Relaxed structures from a DFT study of C on Se's site in GeSe2 (I-42d)

They can include metastable forms and reference structures, such as a clean host or a free molecule. Learned potentials proposed many of the starting structures, and made any amorphous part.

A periodic cell (CGe16Se31, charge -2), relaxed in r2SCAN+rVV10:
48
Lattice="-11.5864 0 0 0 -11.5864 0 -5.7932 -5.7932 9.6418" pbc="T T T"
Ge -0.034 -11.181 0.046
Ge -11.602 -6.316 0.039
C -10.851 -9.675 0.993
Se -10.209 -4.49 0.959
Se -7.142 -1.414 1.088
Se -1.381 -1.309 1.08
Se -4.286 -10.081 1.158
Se -7.114 -7.142 1.241
Se -4.198 -4.292 1.152
Se -1.591 -7.107 1.642
Ge -11.556 -2.923 2.151
Ge -5.667 -2.833 2.305
Ge -5.729 -8.667 2.413
Ge -11.707 -8.797 2.467
Se -10.132 -13.058 3.386
Se -7.187 -4.283 3.429
Se -7.238 -10.142 3.491
Se -13.033 -4.2 3.492
Se -4.337 -12.951 3.592
Se -10.165 -7.346 3.618
Se -4.312 -7.289 3.712
Se -13.036 -10.223 3.809
Ge -8.668 -2.875 4.622
Ge -14.381 -14.316 4.799
Ge -8.655 -8.728 4.769
Ge -14.501 -8.756 4.981
Se -7.266 -13.006 5.847
Se -10.112 -4.377 5.754
Se -4.27 -4.267 5.865
Se -10.091 -10.151 6.01
Se -7.218 -7.302 6.02
Se -13.124 -12.892 6.122
Se -13.06 -7.174 6.054
Se -4.356 -10.04 6.276
Ge -8.676 -5.754 7.069
Ge -8.685 -11.648 7.188
Ge -14.461 -5.636 7.2
Ge -14.713 -11.698 7.684
Se -7.323 -15.817 8.206
Se -12.913 -15.81 8.335
Se -12.861 -10.16 8.306
Se -10.118 -7.155 8.326
Se -10.083 -13.072 8.449
Se -7.097 -10.441 8.418
Se -15.917 -6.889 8.572
Se -15.896 -14.163 9.52
Ge -11.525 -17.291 9.559
Ge -11.48 -11.521 9.599

A periodic cell (CGe16Se31), relaxed in r2SCAN+rVV10:
48
Lattice="-11.5864 0 0 0 -11.5864 0 -5.7932 -5.7932 9.6418" pbc="T T T"
Ge -11.244 -11.31 0.401
Se -1.472 -7.297 1.113
Se -7.197 -7.202 1.099
Se -7.072 -1.495 1.142
Se -4.319 -10.089 1.152
Se -10.145 -4.361 1.211
Se -4.256 -4.392 1.166
Se -1.235 -1.289 1.36
C -10.418 -10 1.704
Ge -6.041 -8.898 2.371
Ge -5.655 -2.928 2.369
Ge -11.636 -8.631 2.452
Ge -11.558 -2.945 2.482
Se -8.844 -10.287 2.581
Se -4.488 -7.351 3.523
Se -4.227 -13.077 3.578
Se -7.116 -4.347 3.595
Se -13.089 -10.072 3.663
Se -10.397 -7.076 3.726
Se -13.005 -4.394 3.666
Se -10.12 -13.175 3.766
Ge -9.035 -8.698 4.679
Ge -3.021 -8.652 4.811
Ge -8.482 -14.489 4.852
Ge -14.446 -2.933 4.858
Se -7.227 -7.495 5.769
Se -7.143 -12.796 5.869
Se -13.148 -7.248 6.047
Se -13.045 -13.04 6.062
Se -10.239 -10.171 6.074
Se -4.391 -10.125 6.08
Se -4.343 -4.345 6.057
Se -9.797 -4.386 6.151
Ge -14.48 -11.564 7.243
Ge -8.655 -11.539 7.207
Ge -8.381 -5.947 7.262
Ge -14.46 -5.734 7.289
Se -12.896 -15.949 8.407
Se -10.066 -13.025 8.392
Se -12.994 -10.11 8.389
Se -9.969 -7.289 8.403
Se -15.919 -13.013 8.461
Se -7.221 -10.11 8.455
Se -7.036 -15.993 8.568
Se -15.785 -7.044 8.738
Ge -11.539 -11.578 9.584
Ge -5.8 -11.582 9.641
Ge -11.421 -5.821 9.587

A periodic cell (CGe16Se31, charge -1, atomic moments summing to 0.6 μB), relaxed in r2SCAN+rVV10:
48
Lattice="-11.5864 0 0 0 -11.5864 0 -5.7932 -5.7932 9.6418" pbc="T T T"
Ge -11.601 -5.796 0.027
Ge -5.683 -11.577 0.07
Ge -11.505 -11.393 0.302
Se -1.483 -7.264 1.159
Se -7.175 -7.197 1.187
Se -10.152 -4.373 1.242
Se -4.236 -4.365 1.19
Se -7.113 -1.52 1.215
Se -1.385 -1.433 1.303
Se -4.443 -10.091 1.402
C -10.639 -10.058 1.466
Se -8.891 -10.179 1.928
Ge -11.631 -8.67 2.435
Ge -5.676 -2.946 2.414
Ge -11.577 -2.935 2.478
Ge -6.009 -8.698 2.724
Se -4.267 -13.09 3.649
Se -4.298 -7.211 3.596
Se -7.154 -4.376 3.597
Se -10.092 -13.121 3.671
Se -13.079 -10.068 3.705
Se -10.222 -7.253 3.69
Se -12.984 -4.389 3.725
Ge -8.498 -8.821 4.292
Ge -8.569 -2.935 4.832
Ge -14.451 -14.523 4.897
Ge -14.52 -8.621 4.886
Se -9.918 -10.121 5.817
Se -7.186 -7.334 5.893
Se -13.034 -13.013 6.044
Se -7.139 -13.002 5.964
Se -4.355 -10.077 6.119
Se -9.965 -4.393 6.071
Se -4.319 -4.329 6.142
Se -13.068 -7.236 6.155
Ge -8.621 -11.563 7.141
Ge -8.54 -5.933 7.215
Ge -14.46 -11.553 7.262
Ge -14.45 -5.742 7.364
Se -12.89 -15.92 8.445
Se -10.063 -12.998 8.374
Se -12.92 -10.132 8.391
Se -7.201 -10.143 8.422
Se -15.893 -13 8.485
Se -10.075 -7.252 8.462
Se -7.266 -15.995 8.558
Se -15.862 -7.06 8.729
Ge -11.504 -11.594 9.639

A periodic cell (CGe16Se31), relaxed in r2SCAN+rVV10:
48
Lattice="-11.5864 0 0 0 -11.5864 0 -5.7932 -5.7932 9.6418" pbc="T T T"
Ge -5.673 -5.755 0.018
Ge -6.075 -11.392 0.057
C -10.34 -10.296 0.68
Se -1.188 -7.46 1.02
Se -4.347 -10.177 1.224
Se -10.126 -4.319 1.188
Se -4.275 -4.296 1.24
Se -7.096 -7.175 1.269
Se -7.241 -1.522 1.295
Se -1.441 -1.363 1.275
Ge -11.189 -8.997 1.984
Ge -5.632 -8.644 2.445
Ge -11.588 -2.884 2.392
Ge -5.773 -2.911 2.456
Se -9.983 -7.454 3.31
Se -12.79 -10.106 3.438
Se -10.143 -13.027 3.587
Se -7.079 -10.117 3.626
Se -4.158 -7.17 3.59
Se -12.995 -4.362 3.592
Se -4.3 -13.05 3.652
Se -7.238 -4.355 3.664
Ge -14.155 -8.54 4.712
Ge -8.641 -8.751 4.762
Ge -14.448 -2.931 4.823
Ge -8.716 -2.897 4.815
Se -3.999 -10.104 5.804
Se -4.438 -4.324 5.937
Se -7.249 -13.036 5.995
Se -10.114 -10.157 5.976
Se -7.336 -7.243 6.02
Se -10.186 -4.374 5.971
Se -12.941 -13.261 6.16
Se -12.993 -7.001 6.22
Ge -14.279 -11.559 7.149
Ge -8.656 -11.56 7.204
Ge -14.798 -5.809 7.308
Ge -8.791 -5.814 7.25
Se -15.909 -12.887 8.231
Se -16.16 -7.427 8.275
Se -7.245 -15.993 8.381
Se -12.903 -10.121 8.418
Se -7.219 -10.111 8.411
Se -10.03 -13.01 8.472
Se -10.295 -7.092 8.531
Se -14.571 -15.787 9.416
Ge -17.327 -11.551 9.57
Ge -5.779 -5.86 9.576

A periodic cell (CGe16Se31), relaxed in r2SCAN+rVV10:
48
Lattice="-11.5864 0 0 0 -11.5864 0 -5.7932 -5.7932 9.6418" pbc="T T T"
Ge -5.759 -5.774 0.027
Ge -5.823 -11.589 0.069
Ge -11.24 -0.279 0.342
C -11.396 -9.987 0.625
Se -1.465 -1.563 1.138
Se -4.335 -10.157 1.219
Se -7.174 -7.235 1.24
Se -1.601 -7.137 1.184
Se -10.227 -4.394 1.198
Se -4.335 -4.312 1.229
Se -7.222 -1.447 1.32
Ge -11.803 -8.817 2.151
Ge -11.679 -3.004 2.437
Ge -5.749 -8.689 2.45
Ge -5.8 -2.924 2.479
Se -10.192 -7.444 3.287
Se -10.248 -13.07 3.564
Se -13.081 -10.19 3.614
Se -7.286 -4.355 3.643
Se -4.338 -13.084 3.69
Se -7.196 -10.112 3.658
Se -4.296 -7.254 3.654
Se -13.067 -4.409 3.709
Ge -8.742 -8.648 4.755
Ge -8.775 -2.908 4.809
Ge -14.496 -14.52 4.897
Ge -14.437 -8.703 4.851
Se -10.169 -10.136 5.941
Se -7.32 -13.042 5.986
Se -7.42 -7.159 6.046
Se -4.326 -4.476 6.036
Se -10.193 -4.36 6.004
Se -13.052 -13.089 6.11
Se -4.308 -10.122 6.074
Se -12.978 -7.271 6.065
Ge -8.737 -11.558 7.177
Ge -14.467 -11.579 7.277
Ge -14.421 -5.837 7.299
Ge -8.674 -5.589 7.459
Se -7.247 -10.125 8.332
Se -10.16 -12.997 8.405
Se -10.214 -7.177 8.426
Se -15.924 -13.016 8.478
Se -13.025 -10.14 8.486
Se -15.75 -7.388 8.542
Se -13.156 -15.93 8.608
Se -6.446 -15.756 8.609
Ge -5.882 -11.597 9.593

A periodic cell (CGe16Se31, atomic moments summing to 1.2 μB), relaxed in r2SCAN+rVV10:
48
Lattice="-11.5864 0 0 0 -11.5864 0 -5.7932 -5.7932 9.6418" pbc="T T T"
Se -8.824 -10.178 0.097
C -10.533 -10.313 0.814
Se -1.31 -7.393 1.023
Se -4.16 -10.095 1.181
Se -7.039 -7.226 1.187
Se -10.212 -4.312 1.187
Se -4.227 -4.296 1.211
Se -7.083 -1.407 1.172
Se -1.549 -1.359 1.372
Ge -11.34 -8.938 2.017
Ge -5.59 -8.665 2.409
Ge -11.65 -2.89 2.422
Ge -5.716 -2.878 2.404
Se -9.98 -7.429 3.225
Se -7.226 -4.338 3.526
Se -10.139 -13.051 3.568
Se -7.043 -10.161 3.562
Se -12.838 -10.029 3.574
Se -4.19 -7.163 3.621
Se -4.301 -13.051 3.691
Se -13.031 -4.362 3.653
Ge -8.618 -8.758 4.634
Ge -8.684 -2.916 4.749
Ge -14.229 -8.485 4.845
Ge -14.481 -14.528 4.901
Se -7.237 -7.268 5.833
Se -10.083 -10.146 5.874
Se -4.06 -10.085 5.902
Se -10.126 -4.447 5.881
Se -7.232 -13.067 5.965
Se -4.471 -4.303 6.032
Se -12.966 -13.209 6.166
Se -13.095 -6.956 6.385
Ge -8.644 -11.556 7.123
Ge -8.67 -5.873 7.101
Ge -14.317 -11.55 7.214
Ge -14.865 -5.725 7.517
Se -7.305 -15.998 8.344
Se -7.216 -10.108 8.332
Se -16.298 -7.388 8.324
Se -10.056 -12.97 8.38
Se -15.88 -12.909 8.353
Se -12.922 -10.096 8.447
Se -10.034 -7.29 8.414
Ge -11.421 -17.317 9.569
Ge -5.797 -11.553 9.559
Ge -11.445 -11.525 9.629
Ge -5.925 -5.854 9.636

A periodic cell (CGe16Se31, charge -1, atomic moments summing to 0.6 μB), relaxed in r2SCAN+rVV10:
48
Lattice="-11.5864 0 0 0 -11.5864 0 -5.7932 -5.7932 9.6418" pbc="T T T"
Ge -11.59 -11.251 0.017
Ge -11.536 -6.203 0.189
C -10.97 -9.604 0.906
Se -4.302 -10.108 1.149
Se -10.145 -4.452 1.119
Se -4.213 -4.309 1.133
Se -7.15 -1.43 1.101
Se -1.36 -1.305 1.111
Se -7.124 -7.158 1.173
Se -1.628 -7.09 1.587
Ge -11.552 -2.881 2.257
Ge -5.668 -2.843 2.302
Ge -5.764 -8.684 2.364
Ge -11.783 -8.754 2.47
Se -7.288 -10.149 3.441
Se -10.105 -13.031 3.471
Se -7.161 -4.286 3.464
Se -13.018 -4.202 3.55
Se -4.319 -12.955 3.56
Se -10.192 -7.354 3.612
Se -4.343 -7.287 3.639
Se -13.048 -10.218 3.789
Ge -8.632 -2.882 4.67
Ge -14.407 -14.32 4.808
Ge -8.649 -8.727 4.759
Ge -14.521 -8.724 4.929
Se -10.099 -4.362 5.81
Se -7.208 -13.043 5.901
Se -4.284 -4.264 5.902
Se -10.01 -10.18 6.047
Se -7.197 -7.276 5.972
Se -13.067 -7.162 6.001
Se -13.121 -12.895 6.101
Se -4.355 -10.042 6.195
Ge -8.674 -5.783 7.078
Ge -8.617 -11.683 7.227
Ge -14.445 -5.646 7.186
Ge -14.73 -11.692 7.603
Se -7.319 -15.856 8.26
Se -12.918 -15.825 8.345
Se -12.932 -10.133 8.325
Se -10.107 -7.175 8.337
Se -10.094 -13.068 8.431
Se -6.972 -10.468 8.428
Se -15.882 -6.93 8.565
Se -16.001 -14.143 9.415
Ge -11.537 -17.322 9.558
Ge -11.507 -11.502 9.559

A periodic cell (CGe16Se31, charge -1, atomic moments summing to 0.6 μB), relaxed in r2SCAN+rVV10:
48
Lattice="-11.5864 0 0 0 -11.5864 0 -5.7932 -5.7932 9.6418" pbc="T T T"
Ge -5.655 -5.747 0.002
Se -8.857 -10.157 0.144
C -10.566 -10.293 0.842
Se -4.24 -10.198 1.15
Se -1.315 -7.377 1.051
Se -7.087 -1.428 1.095
Se -7.045 -7.23 1.201
Se -10.167 -4.321 1.196
Se -4.235 -4.315 1.222
Se -1.536 -1.405 1.333
Ge -11.366 -8.937 2.057
Ge -5.749 -2.846 2.348
Ge -5.564 -8.722 2.353
Ge -11.615 -2.882 2.414
Se -9.995 -7.443 3.277
Se -10.118 -13.048 3.578
Se -7.06 -10.16 3.555
Se -12.848 -10.044 3.602
Se -4.205 -7.199 3.611
Se -13.016 -4.344 3.639
Se -7.182 -4.323 3.572
Se -4.299 -13.053 3.657
Ge -8.595 -8.758 4.669
Ge -14.24 -8.496 4.844
Ge -8.664 -2.918 4.767
Ge -14.488 -2.933 4.879
Se -7.226 -7.242 5.835
Se -10.069 -10.145 5.911
Se -4.071 -10.092 5.918
Se -10.12 -4.423 5.896
Se -7.218 -13.049 5.977
Se -4.43 -4.328 6.031
Se -12.965 -13.206 6.149
Se -13.078 -6.978 6.372
Ge -8.699 -5.891 7.127
Ge -14.315 -11.557 7.21
Ge -8.636 -11.559 7.153
Ge -14.79 -5.699 7.554
Se -7.285 -15.995 8.313
Se -16.261 -7.353 8.33
Se -10.047 -12.984 8.4
Se -15.872 -12.914 8.365
Se -12.912 -10.11 8.437
Se -7.206 -10.113 8.372
Se -9.994 -7.253 8.486
Ge -11.654 -5.586 9.28
Ge -5.776 -11.557 9.588
Ge -5.932 -5.837 9.629

A periodic cell (CGe32Se63, charge -2), relaxed in r2SCAN+rVV10:
96
Lattice="0 -11.5864 -9.6418 -11.5864 0 -9.6418 11.5864 0 -9.6418" pbc="T T T"
Ge -0.13 -8.832 -26.46
Se -1.488 -10.281 -25.149
Ge 2.859 -8.73 -24.136
Ge -2.906 -8.766 -24.028
Se -1.471 -7.273 -22.869
Se -4.337 -10.182 -22.782
Se 1.483 -10.17 -22.841
Ge -2.897 -5.794 -21.688
Se 4.374 -10.187 -20.49
Se -7.192 -10.133 -20.53
Se 1.458 -7.227 -20.497
Se -1.422 -4.337 -20.528
Se -1.435 -10.228 -20.449
Se -4.307 -7.2 -20.43
Ge 0.016 -5.766 -19.306
C -10.831 -9.707 -18.278
Se -4.388 -10.161 -18.115
Se 1.455 -10.175 -18.102
Se 7.261 -10.129 -18.083
Se -1.407 -7.253 -18.127
Se 4.386 -7.28 -18.08
Se -7.199 -7.14 -18.08
Se 1.43 -4.279 -18.129
Se -1.417 -1.286 -18.081
Se -4.299 -4.307 -18.044
Ge -5.826 -8.689 -16.932
Ge 0.042 -8.687 -16.907
Ge 5.805 -2.967 -16.904
Ge 0.005 -2.788 -16.929
Ge 5.792 -8.744 -16.84
Ge -5.752 -2.887 -16.84
Se -1.439 -10.154 -15.776
Se -7.311 -10.138 -15.782
Se 4.292 -10.147 -15.683
Se -4.343 -7.291 -15.725
Se 1.455 -7.245 -15.69
Se 4.358 -4.361 -15.661
Se -1.414 -4.281 -15.749
Se 1.502 -1.421 -15.725
Se -10.244 -7.354 -15.624
Se -7.207 -4.335 -15.646
Se -4.347 -1.452 -15.576
Se 7.172 -7.331 -15.534
Ge -2.894 -8.748 -14.54
Ge -8.687 -2.91 -14.467
Ge -2.865 -2.928 -14.456
Ge 2.876 -2.93 -14.451
Ge 2.934 -8.641 -14.433
Se -4.375 -10.2 -13.398
Se 1.438 -10.143 -13.357
Se -1.468 -7.274 -13.361
Se -7.259 -7.282 -13.308
Se -4.303 -4.406 -13.295
Se 7.278 -4.32 -13.262
Se 4.366 -1.44 -13.329
Se 4.252 -7.169 -13.218
Se -10.122 -4.345 -13.241
Se 1.485 -4.306 -13.202
Se -7.322 -1.435 -13.21
Se -1.434 -1.571 -13.146
Ge -2.882 -5.864 -12.077
Ge -8.671 -5.822 -12.086
Ge 2.941 -0.058 -12.052
Ge 2.835 -11.514 -12.038
Ge -2.883 -0.082 -12.006
Ge 2.657 -5.948 -11.715
Se -1.609 -10.067 -10.963
Se 4.452 -4.364 -11.016
Se -4.369 -7.312 -10.918
Se -7.212 -4.407 -10.868
Se 7.224 -1.466 -10.889
Se -1.318 -4.657 -10.832
Se -4.358 -1.506 -10.821
Se 1.511 -1.514 -10.836
Se -10.215 -1.181 -10.685
Se 1.471 -8.408 -9.755
Ge -5.762 -5.86 -9.674
Ge 5.813 -5.687 -9.673
Ge -5.819 -0.042 -9.667
Ge -0.066 -6.378 -9.594
Ge 0.047 -0.084 -9.644
Ge 5.835 -0.016 -9.634
Ge -0.057 -11.217 -9.546
Se 1.383 -4.645 -8.581
Se -4.326 -4.413 -8.468
Se -1.368 -1.581 -8.476
Se -7.232 -1.51 -8.459
Se 4.397 -1.433 -8.395
Se -1.651 -7.202 -8.022
Ge 0.056 -3.132 -7.346
Se 1.426 -1.598 -6.131
Se -4.323 -1.509 -6.089
Se -1.464 -4.414 -6.04
Ge -2.85 -2.914 -4.86
Se -1.455 -1.434 -3.649
Ge -2.942 -0.012 -2.47

A periodic cell (CGe32Se63), relaxed in r2SCAN+rVV10:
96
Lattice="0 -11.5864 -9.6418 -11.5864 0 -9.6418 11.5864 0 -9.6418" pbc="T T T"
Se -1.264 -10.231 -25.486
Ge -2.667 -8.7 -24.275
Se -4.148 -10.073 -23.024
Se -1.296 -7.213 -23.031
Se 1.514 -10.125 -22.932
Ge 2.939 -11.585 -21.724
Ge -2.866 -11.533 -21.656
Se 4.39 -10.177 -20.489
Se -1.371 -10.092 -20.501
Se -4.232 -7.226 -20.52
Se 1.453 -7.231 -20.504
Se -1.43 -4.366 -20.537
Ge -6.058 -11.339 -19.372
Se -8.942 -9.979 -19.398
Ge 0.059 -11.54 -19.299
Ge 0.019 -5.779 -19.296
Ge 5.823 -5.844 -19.293
Ge -5.627 -5.742 -19.293
Ge -0.126 -0.094 -19.249
C -10.481 -10.317 -18.495
Se 7.258 -10.232 -18.082
Se -4.359 -10.141 -18.113
Se 1.494 -10.103 -18.075
Se 4.396 -7.291 -18.066
Se -7.101 -7.126 -18.067
Se 1.428 -4.315 -18.076
Se -1.402 -7.204 -18.05
Se -4.257 -4.291 -17.999
Se -1.535 -1.484 -17.954
Ge -11.27 -9.011 -17.179
Ge -5.69 -8.653 -16.892
Ge 0.047 -8.661 -16.871
Ge 5.853 -8.742 -16.887
Ge -5.741 -2.873 -16.796
Ge -0.025 -2.92 -16.824
Se -9.961 -7.458 -15.963
Se 7.4 -7.301 -15.811
Se -7.137 -10.154 -15.748
Se -1.436 -10.1 -15.706
Se 1.519 -7.238 -15.661
Se 4.376 -4.356 -15.681
Se 1.441 -1.439 -15.695
Se 4.406 -10.156 -15.629
Se -4.315 -7.216 -15.603
Se -1.43 -4.338 -15.548
Se -7.196 -4.22 -15.492
Se -4.361 -1.435 -15.516
Ge -8.591 -8.756 -14.529
Ge 2.935 -8.711 -14.454
Ge 2.954 -2.864 -14.53
Ge -2.867 -8.684 -14.446
Ge -2.88 -2.884 -14.351
Ge -8.665 -2.75 -14.338
Se 7.304 -4.423 -13.365
Se -4.331 -10.169 -13.316
Se 1.315 -10.043 -13.313
Se -7.234 -7.238 -13.309
Se -10.093 -4.332 -13.285
Se 1.584 -4.334 -13.272
Se 4.381 -1.408 -13.327
Se 4.431 -7.39 -13.17
Se -1.413 -7.278 -13.205
Se -4.299 -4.358 -13.157
Se -1.431 -1.453 -13.154
Se -7.394 -1.21 -12.946
Ge 8.786 -5.83 -12.164
Ge -8.677 -5.813 -12.076
Ge 3.075 -5.751 -12.097
Ge 8.652 -0.079 -12.123
Ge -2.847 -5.825 -11.997
Ge 2.455 -11.537 -11.868
Se 1.487 -7.114 -10.991
Se 4.5 -4.318 -10.873
Se -10.489 -1.593 -10.942
Se 7.219 -1.521 -10.908
Se 1.494 -1.417 -10.859
Se -1.546 -10.233 -10.847
Se -4.299 -7.284 -10.829
Se -7.232 -4.404 -10.843
Se -1.436 -4.361 -10.77
Se -4.436 -1.236 -10.836
Ge 5.814 -0.069 -9.662
Ge 0.09 -5.767 -9.646
Se -1.192 -7.463 -8.585
Se -4.336 -4.369 -8.488
Se -7.229 -1.499 -8.501
Se -1.361 -1.419 -8.452
Se 1.536 -4.336 -8.424
Se 4.387 -1.492 -8.411
Ge -5.804 -2.923 -7.318
Ge 0.082 -2.873 -7.247
Se -1.379 -4.343 -6.113
Se -4.333 -1.491 -6.131
Se 1.473 -1.397 -5.999
Ge -2.897 -2.938 -4.944
Se -1.488 -1.483 -3.724

A periodic cell (CGe32Se63, charge -1, atomic moments summing to 0.6 μB), relaxed in r2SCAN+rVV10:
96
Lattice="0 -11.5864 -9.6418 -11.5864 0 -9.6418 11.5864 0 -9.6418" pbc="T T T"
Se -1.537 -10.245 -25.147
Ge 2.833 -8.735 -24.103
Ge -2.936 -8.725 -23.981
Se -4.352 -10.171 -22.766
Se 1.451 -10.159 -22.808
Se -1.493 -7.239 -22.831
Ge 2.89 -5.81 -21.69
Se -7.216 -10.085 -20.482
Se 1.439 -7.215 -20.455
Se -1.448 -4.323 -20.488
Se -1.448 -10.209 -20.417
Se 4.343 -10.17 -20.444
Se -4.344 -7.171 -20.4
Ge -5.822 -11.581 -19.279
Ge -0.009 -5.754 -19.27
Ge 5.819 -5.838 -19.286
Se 1.444 -10.163 -18.057
Se -4.407 -10.109 -18.08
Se 4.374 -7.252 -18.053
Se -1.436 -7.239 -18.094
Se -7.262 -7.126 -18.068
Se 1.415 -4.251 -18.116
Se 7.23 -10.136 -18.041
Se -4.345 -4.313 -18.019
Se -1.407 -1.21 -18.024
Ge -5.873 -8.658 -16.91
Ge 0.01 -8.683 -16.881
Ge 0.01 -2.765 -16.901
Ge 11.349 -8.754 -16.785
Ge 5.767 -8.729 -16.818
Ge -5.771 -2.877 -16.803
Se -7.351 -10.129 -15.77
Se -1.468 -10.155 -15.748
Se 4.269 -10.13 -15.657
Se -4.391 -7.282 -15.672
Se 1.427 -7.237 -15.671
Se -1.436 -4.255 -15.749
Se 4.374 -4.329 -15.666
Se 1.504 -1.391 -15.709
Se -10.276 -7.355 -15.615
Se -7.208 -4.317 -15.577
Se 7.166 -7.308 -15.532
Se -4.353 -1.444 -15.546
Ge -2.922 -8.746 -14.519
Ge 2.9 -2.894 -14.458
Ge 2.918 -8.614 -14.414
Ge -8.697 -2.886 -14.418
Ge -2.862 -2.908 -14.425
Se -1.463 -7.272 -13.374
Se -4.401 -10.168 -13.331
Se 1.426 -10.108 -13.303
Se -7.296 -7.259 -13.3
Se 7.246 -4.304 -13.25
Se 4.363 -1.394 -13.319
Se 4.235 -7.127 -13.214
Se -4.272 -4.372 -13.198
Se -10.139 -4.322 -13.203
Se 1.48 -4.259 -13.234
Se -7.313 -1.421 -13.168
Se -1.421 -1.539 -13.134
Ge -2.855 -5.891 -12.052
Ge 8.603 -0.005 -12.057
Ge 2.858 -11.478 -12.022
Ge 8.654 -5.763 -12.013
Ge -2.884 -0.06 -11.99
Ge 2.926 -0.04 -12.027
Ge 2.628 -5.903 -11.745
Se 4.399 -4.33 -10.989
Se -1.623 -10.054 -10.921
Se -4.351 -7.297 -10.868
Se -1.182 -4.709 -10.857
Se -7.209 -4.398 -10.859
Se -4.364 -1.462 -10.79
Se 1.488 -1.486 -10.813
Se 7.201 -1.458 -10.824
Se -10.171 -1.164 -10.645
Se 1.28 -8.283 -9.901
Ge 5.756 -5.668 -9.657
Ge -0.05 -11.229 -9.567
Ge 0.033 -0.059 -9.608
Ge 5.79 -0.011 -9.59
Ge -0.063 -6.223 -9.376
C 0.578 -9.556 -8.728
Se -4.325 -4.382 -8.455
Se -1.391 -1.572 -8.46
Se 1.428 -4.567 -8.449
Se -7.224 -1.476 -8.436
Se 4.36 -1.429 -8.342
Se -1.73 -7.108 -7.974
Ge 0.035 -3.042 -7.255
Ge -5.766 -2.922 -7.245
Se -4.313 -1.466 -6.061
Se 1.444 -1.532 -6.078
Se -1.447 -4.357 -5.952
Ge -2.874 -2.871 -4.801
Se -1.472 -1.399 -3.585

A periodic cell (CGe16Se31, charge -2), relaxed in r2SCAN+rVV10:
48
Lattice="-11.5864 0 0 0 -11.5864 0 -5.7932 -5.7932 9.6418" pbc="T T T"
Ge -11.568 -0.03 0.01
Se -8.853 -10.055 0.532
C -10.598 -10.22 0.994
Se -4.358 -10.212 1.123
Se -1.373 -7.3 1.079
Se -7.081 -7.22 1.107
Se -10.156 -4.34 1.174
Se -4.232 -4.317 1.199
Se -7.181 -1.515 1.162
Se -1.479 -1.502 1.161
Ge -11.466 -8.875 2.125
Ge -5.632 -8.692 2.337
Ge -11.622 -2.908 2.385
Ge -5.746 -2.882 2.364
Se -10.043 -7.407 3.345
Se -12.954 -10.124 3.502
Se -10.111 -13.073 3.555
Se -4.279 -13.034 3.572
Se -7.092 -10.147 3.571
Se -4.262 -7.219 3.59
Se -7.162 -4.363 3.603
Se -13.003 -4.346 3.651
Ge -8.625 -8.737 4.695
Ge -14.27 -8.566 4.781
Ge -8.68 -2.957 4.761
Ge -2.941 -2.929 4.851
Se -10.081 -10.17 5.904
Se -4.134 -10.107 5.915
Se -7.237 -7.277 5.936
Se -10.123 -4.45 5.93
Se -7.226 -13.086 5.954
Se -4.343 -4.365 6.027
Se -12.999 -13.158 6.093
Se -12.989 -7.106 6.06
Ge -8.634 -11.585 7.13
Ge -14.354 -11.55 7.187
Ge -8.691 -5.874 7.206
Ge -14.336 -5.45 7.607
Se -15.884 -12.95 8.347
Se -7.19 -10.129 8.321
Se -15.931 -7.15 8.347
Se -7.249 -16.005 8.383
Se -10.055 -13.003 8.376
Se -12.921 -10.099 8.389
Se -10.08 -7.218 8.511
Ge -11.812 -5.653 9.36
Ge -5.776 -11.569 9.573
Ge -11.453 -11.525 9.603
